Relaxed structures: Ti2Sn3S6Se4

In Ti2Sn3S6Se4, one Se atom in 12 (site 1 of 4) was replaced by As or Bi. All runs used one cell of 45 atoms, in which the atoms and the lattice relaxed.

Ti2Sn3S6Se4 (P3m1), relaxed in rVV10:
{"group": "P3m1", "cell": {"a": 3.698, "c": 29.679}, "sites": [["S", "1b", "1/3", "2/3", 0.0494], ["S", "1b", "1/3", "2/3", 0.257], ["S", "1b", "1/3", "2/3", 0.4556], ["S", "1b", "1/3", "2/3", 0.6483], ["S", "1c", "2/3", "1/3", 0.3542], ["S", "1c", "2/3", "1/3", 0.7461], ["Se", "1b", "1/3", "2/3", 0.8407], ["Se", "1c", "2/3", "1/3", 0.1497], ["Se", "1c", "2/3", "1/3", 0.5536], ["Se", "1c", "2/3", "1/3", 0.9419], ["Sn", "1a", 0, 0, 0.2061], ["Sn", "1a", 0, 0, 0.4048], ["Sn", "1a", 0, 0, 0.9983], ["Ti", "1a", 0, 0, 0.6062], ["Ti", "1a", 0, 0, 0.7879]]}

As substituting for Se (site 1 of 4) in Ti2Sn3S6Se4 (P3m1), 1 in 12, relaxed in r2SCAN+D3(BJ):
{"group": "P31m", "cell": {"a": 6.266, "c": 30.066}, "sites": [["As", "1a", 0, 0, 0.9409], ["S", "1a", 0, 0, 0.3565], ["S", "1a", 0, 0, 0.7455], ["S", "2b", "1/3", "2/3", 0.3565], ["S", "2b", "1/3", "2/3", 0.7455], ["S", "3c", 0, 0.3331, 0.2553], ["S", "3c", 0, 0.3333, 0.6487], ["S", "3c", 0, 0.3333, 0.4547], ["S", "3c", 0, 0.3425, 0.0481], ["Se", "1a", 0, 0, 0.1515], ["Se", "1a", 0, 0, 0.5556], ["Se", "2b", "1/3", "2/3", 0.1517], ["Se", "2b", "1/3", "2/3", 0.5556], ["Se", "2b", "1/3", "2/3", 0.9416], ["Se", "3c", 0, 0.333, 0.8386], ["Sn", "3c", 0, 0.6666, 0.206], ["Sn", "3c", 0, 0.6667, 0.4055], ["Sn", "3c", 0, 0.673, 0.9985], ["Ti", "3c", 0, "2/3", 0.6066], ["Ti", "3c", 0, 0.6667, 0.7875]]}

As substituting for Se (site 1 of 4) in Ti2Sn3S6Se4 (P3m1), 1 in 12, relaxed in rVV10:
{"group": "P31m", "cell": {"a": 6.384, "c": 29.825}, "sites": [["As", "1a", 0, 0, 0.9398], ["S", "1a", 0, 0, 0.3546], ["S", "1a", 0, 0, 0.7451], ["S", "2b", "1/3", "2/3", 0.3546], ["S", "2b", "1/3", "2/3", 0.7452], ["S", "3c", 0, 0.3329, 0.2576], ["S", "3c", 0, 0.3333, 0.6481], ["S", "3c", 0, 0.3334, 0.4558], ["S", "3c", 0, 0.3432, 0.0506], ["Se", "1a", 0, 0, 0.1503], ["Se", "1a", 0, 0, 0.5536], ["Se", "2b", "1/3", "2/3", 0.1506], ["Se", "2b", "1/3", "2/3", 0.5536], ["Se", "2b", "1/3", "2/3", 0.94], ["Se", "3c", 0, 0.3326, 0.8397], ["Sn", "3c", 0, 0.6666, 0.2068], ["Sn", "3c", 0, 0.6667, 0.4051], ["Sn", "3c", 0, 0.6726, 0.9995], ["Ti", "3c", 0, "2/3", 0.606], ["Ti", "3c", 0, 0.6669, 0.787]]}
